Relaxed structures: Li2TaNbO6

In Li2TaNbO6, every Nb atom was replaced by V, As or Sb. Each began in the structure of Li2TaNbO6, and the atoms and the lattice relaxed within its symmetry.

Li2TaNbO6 (R-3), unstable to distortion according to a learned potential, relaxed in PBEsol (Quantum ESPRESSO):
{"group": "R-3", "cell": {"a": 5.157, "c": 13.7}, "sites": [["Li", "6c", 0, 0, 0.2208], ["Nb", "3b", 0, 0, 0.5], ["O", "18f", 0.0059, 0.3817, 0.7524], ["Ta", "3a", 0, 0, 0]]}

Li2TaVO6 (R-3), unstable to distortion according to a learned potential, relaxed in PBEsol (Quantum ESPRESSO):
{"group": "R-3", "cell": {"a": 5.02, "c": 13.429}, "sites": [["Li", "6c", 0, 0, 0.2169], ["O", "18f", 0.0053, 0.389, 0.2455], ["Ta", "3a", 0, 0, 0], ["V", "3b", 0, 0, 0.5]]}

Li2TaAsO6 (R-3), relaxed in PBEsol (Quantum ESPRESSO):
{"group": "R-3", "cell": {"a": 5.003, "c": 13.213}, "sites": [["As", "3b", 0, 0, 0.5], ["Li", "6c", 0, 0, 0.2218], ["O", "18f", 0.0102, 0.3921, 0.2454], ["Ta", "3a", 0, 0, 0]]}

Li2TaAsO6 (R-3), held on the lattice of Li2TaNbO6, relaxed in PBEsol (Quantum ESPRESSO):
{"group": "R-3", "cell": {"a": 5.157, "c": 13.7}, "sites": [["As", "3b", 0, 0, 0.5], ["Li", "6c", 0, 0, 0.2168], ["O", "18f", 0.0064, 0.5993, 0.2446], ["Ta", "3a", 0, 0, 0]]}
